Relaxed structures: InGaAs2

In InGaAs2, a fraction x of the As atoms was replaced by Sb. Every composition used one cell of 8 atoms with 4 of these sites, and the atoms and the lattice relaxed.

InGaAs2 (I-42d), relaxed in BEEF-vdW (VASP):
{"group": "I-42d", "cell": {"a": 6.017, "c": 11.939}, "sites": [["As", "8d", 0.225, 0.75, 0.625], ["Ga", "4b", 0, 0, 0.5], ["In", "4a", 0, 0, 0]]}

In2Ga2SbAs3 (C2), relaxed in PBEsol (our DFT code):
{"group": "C2", "cell": {"a": 13.283, "b": 5.996, "c": 5.997, "beta": 116.49}, "sites": [["As", "2a", 0, 0.3991, 0], ["As", "4c", 0.2499, 0.8745, 0.2258], ["Ga", "4c", 0.1298, 0.6142, 0.8922], ["In", "4c", 0.1287, 0.1372, 0.3684], ["Sb", "2b", 0, 0.8493, 0.5]]}

In2Ga2SbAs3 (C2), relaxed in HSE06 (our DFT code):
{"group": "C2", "cell": {"a": 13.338, "b": 6.018, "c": 6.021, "beta": 116.46}, "sites": [["As", "2a", 0, 0.3983, 0], ["As", "4c", 0.25, 0.8742, 0.2266], ["Ga", "4c", 0.1296, 0.6145, 0.8915], ["In", "4c", 0.1286, 0.137, 0.3683], ["Sb", "2b", 0, 0.8503, 0.5]]}

InGaSbAs (Cc), relaxed in r2SCAN (our DFT code):
{"group": "Cc", "cell": {"a": 8.671, "b": 8.67, "c": 7.424, "beta": 125.21}, "sites": [["As", "4a", 0.2387, 0.3871, 0.7499], ["Ga", "4a", 0.136, 0.3876, 0.9999], ["In", "4a", 0.1125, 0.1357, 0.5001], ["Sb", "4a", 0.2628, 0.1369, 0.2501]]}

InGaSbAs (Cc), relaxed in PBEsol (our DFT code):
{"group": "Cc", "cell": {"a": 8.639, "b": 8.64, "c": 7.4, "beta": 125.24}, "sites": [["As", "4a", 0.0113, 0.3867, 0.2502], ["Ga", "4a", 0.1139, 0.3878, 0.0001], ["In", "4a", 0.1374, 0.1355, 0.4999], ["Sb", "4a", 0.4875, 0.363, 0.2499]]}

InGaSbAs (Cc), relaxed in BEEF-vdW (VASP):
{"group": "Cc", "cell": {"a": 8.846, "b": 8.848, "c": 7.577, "beta": 125.24}, "sites": [["As", "4a", 0.2389, 0.3868, 0.7501], ["Ga", "4a", 0.1356, 0.3876, 0.9999], ["In", "4a", 0.1132, 0.1354, 0.5002], ["Sb", "4a", 0.2623, 0.137, 0.2498]]}

InGaSbAs (Cc), relaxed in r2SCAN+SOC (our DFT code):
{"group": "Cc", "cell": {"a": 8.669, "b": 8.669, "c": 7.423, "beta": 125.21}, "sites": [["As", "4a", 0.2387, 0.387, 0.7499], ["Ga", "4a", 0.136, 0.3876, 0.9999], ["In", "4a", 0.1125, 0.1357, 0.5001], ["Sb", "4a", 0.2627, 0.1369, 0.2501]]}

InGaSbAs (Cc), relaxed in HSE06 (our DFT code):
{"group": "Cc", "cell": {"a": 8.673, "b": 8.672, "c": 7.431, "beta": 125.2}, "sites": [["As", "4a", 0.2392, 0.3865, 0.7499], ["Ga", "4a", 0.1358, 0.3873, 0.9999], ["In", "4a", 0.1128, 0.1355, 0.5], ["Sb", "4a", 0.2622, 0.1364, 0.2501]]}

In2Ga2Sb3As (C2), relaxed in PBEsol (our DFT code):
{"group": "C2", "cell": {"a": 13.783, "b": 6.219, "c": 6.214, "beta": 116.5}, "sites": [["As", "2b", 0, 0.603, 0.5], ["Ga", "4c", 0.1201, 0.3865, 0.3833], ["In", "4c", 0.1212, 0.8623, 0.8605], ["Sb", "2a", 0, 0.1485, 0], ["Sb", "4c", 0.2499, 0.1254, 0.7264]]}

In2Ga2Sb3As (C2), relaxed in HSE06 (our DFT code):
{"group": "C2", "cell": {"a": 13.843, "b": 6.243, "c": 6.24, "beta": 116.46}, "sites": [["As", "2b", 0, 0.6035, 0.5], ["Ga", "4c", 0.1202, 0.3862, 0.383], ["In", "4c", 0.1213, 0.8625, 0.8605], ["Sb", "2a", 0, 0.1478, 0], ["Sb", "4c", 0.25, 0.1257, 0.7273]]}

InGaSb2 (I-42d), relaxed in r2SCAN+SOC (our DFT code):
{"group": "I-42d", "cell": {"a": 6.355, "c": 12.63}, "sites": [["Ga", "4b", 0, 0, 0.5], ["In", "4a", 0, 0, 0], ["Sb", "8d", 0.2274, 0.75, 0.625]]}
